Tetragonal Co2Pt2Cu3 from first principles

The starting structure is that of Cu (Fm-3m), with 2/7 of the Cu replaced by Pt and 2/7 of the Cu replaced by Co in one ordered arrangement.

Method
The geometry is from r2SCAN (our DFT code, 500 eV cutoff) under symmetry constraints. Single-point runs followed with the hybrid HSE06 (our DFT code). Values from PBEsol (our DFT code) follow a separate relaxation.

Computing times, on virtual CPUs of a shared AMD EPYC server
Method | k-points | One run
r2SCAN (our DFT code) | 13×13×13 | 2.4 min on 4 CPUs
r2SCAN (VASP) | 13×13×13 | not given
PBEsol (our DFT code) | 13×13×13 | 3 min on 2 CPUs
r2SCAN+rVV10 (our DFT code) | 13×13×13 | 2.4 min on 2 CPUs
HSE06 (our DFT code) | 11×11×11 | 98 s on 16 CPUs
PBEsol+DMFT (w2dynamics) | 14×14×14 | not given
One run is the wall time to compute the 7-atom cell from scratch, at fixed geometry with those k-points, plus any analysis of its bands, orbitals and charges, which differs between methods. DMFT's k-points and times are for primitive cells, which can have fewer atoms, and one run covers its bands and all the iterations of its loop.

r2SCAN tends to overstate a metal's moments. HSE06 tends to make a metal's bands too wide and its moments too large, so a GGA is often nearer to measurement. The density of states is a broadened average over interpolated bands, and can be 20% or more from the value at the Fermi level itself. The spins were started parallel, and another order may lie lower.

Properties
Property | r2SCAN | HSE06 | PBEsol
Formation energy (eV/atom) | −0.031 | n/a | 0.012
Spin moment per atom (μB) | 0.64 | 0.69 | 0.58
Volume per atom (Å³) | 12.61 | n/a | 12.28
Density of states at E_F (states/eV per atom) | 0.54 | 0.29 | 0.87

It has no band gap in r2SCAN. It has none in HSE06 either. In VASP, r2SCAN gives a density of states at E_F of 0.73 states/eV per atom. Dynamical mean-field theory (PBEsol+DMFT in w2dynamics; U = 7.3 eV and J = 0.88 eV on Co d) describes the paramagnet at 600 K. Such results depend on U and J. The paramagnet is a metal whose quasiparticles are damped, so its mass enhancement is rough. It has a mass enhancement of 3.9 and unscreened d moments of up to 1.6 μB.

Stability
At 0 K, the machine-learned potential PET-OMat-S finds no imaginary vibration at the zone centre.

Structure
The crystal is tetragonal (I4mm). Its primitive cell in JSON:
{"lattice_angstrom": [[0.0, -2.6794, 0.0], [-2.6794, 0.0, 0.0], [1.3397, -1.3397, -12.2955]], "species": ["Co", "Co", "Cu", "Cu", "Cu", "Pt", "Pt"], "fractional": [[0.8547, 0.1453, 0.2906], [0.5718, 0.4282, 0.8565], [0.422, 0.578, 0.156], [0.2872, 0.7128, 0.4256], [0.7211, 0.2789, 0.5578], [0.9975, 0.0025, 0.005], [0.1457, 0.8543, 0.7086]]}